Relaxed structures: W2Mo2STe7

In W2Mo2STe7, every Mo atom was replaced by Ti, V or Nb. Each began in the structure of W2Mo2STe7, and the atoms and the lattice relaxed within its symmetry.

W2Mo2STe7 (P3m1), relaxed in rev-vdW-DF2 (VASP):
{"group": "P3m1", "cell": {"a": 3.485, "c": 27.795}, "sites": [["Mo", "1b", "1/3", "2/3", 0.1285], ["Mo", "1b", "1/3", "2/3", 0.6183], ["S", "1b", "1/3", "2/3", 0.4369], ["Te", "1b", "1/3", "2/3", 0.318], ["Te", "1b", "1/3", "2/3", 0.807], ["Te", "1b", "1/3", "2/3", 0.9397], ["Te", "1c", "2/3", "1/3", 0.0624], ["Te", "1c", "2/3", "1/3", 0.1944], ["Te", "1c", "2/3", "1/3", 0.5522], ["Te", "1c", "2/3", "1/3", 0.6842], ["W", "1c", "2/3", "1/3", 0.3851], ["W", "1c", "2/3", "1/3", 0.8734]]}

W2Ti2STe7 (P3m1), relaxed in rev-vdW-DF2 (VASP):
{"group": "P3m1", "cell": {"a": 3.547, "c": 27.614}, "sites": [["S", "1b", "1/3", "2/3", 0.436], ["Te", "1b", "1/3", "2/3", 0.3179], ["Te", "1b", "1/3", "2/3", 0.8074], ["Te", "1b", "1/3", "2/3", 0.9391], ["Te", "1c", "2/3", "1/3", 0.0618], ["Te", "1c", "2/3", "1/3", 0.1954], ["Te", "1c", "2/3", "1/3", 0.5516], ["Te", "1c", "2/3", "1/3", 0.6856], ["Ti", "1b", "1/3", "2/3", 0.1284], ["Ti", "1b", "1/3", "2/3", 0.6187], ["W", "1c", "2/3", "1/3", 0.385], ["W", "1c", "2/3", "1/3", 0.8732]]}

W2V2STe7 (P3m1), spin-polarized, relaxed in r2SCAN+rVV10 (VASP):
{"group": "P3m1", "cell": {"a": 3.517, "c": 27.791}, "sites": [["S", "1b", "1/3", "2/3", 0.4366], ["Te", "1b", "1/3", "2/3", 0.3195], ["Te", "1b", "1/3", "2/3", 0.8082], ["Te", "1b", "1/3", "2/3", 0.9386], ["Te", "1c", "2/3", "1/3", 0.0655], ["Te", "1c", "2/3", "1/3", 0.192], ["Te", "1c", "2/3", "1/3", 0.554], ["Te", "1c", "2/3", "1/3", 0.6807], ["V", "1b", "1/3", "2/3", 0.1287], ["V", "1b", "1/3", "2/3", 0.6173], ["W", "1c", "2/3", "1/3", 0.3857], ["W", "1c", "2/3", "1/3", 0.8734]]}

W2V2STe7 (P3m1), spin-polarized, relaxed in rev-vdW-DF2 (VASP):
{"group": "P3m1", "cell": {"a": 3.499, "c": 27.398}, "sites": [["S", "1b", "1/3", "2/3", 0.4375], ["Te", "1b", "1/3", "2/3", 0.3174], ["Te", "1b", "1/3", "2/3", 0.8058], ["Te", "1b", "1/3", "2/3", 0.94], ["Te", "1c", "2/3", "1/3", 0.0641], ["Te", "1c", "2/3", "1/3", 0.1932], ["Te", "1c", "2/3", "1/3", 0.5536], ["Te", "1c", "2/3", "1/3", 0.6829], ["V", "1b", "1/3", "2/3", 0.1286], ["V", "1b", "1/3", "2/3", 0.6183], ["W", "1c", "2/3", "1/3", 0.3856], ["W", "1c", "2/3", "1/3", 0.8729]]}
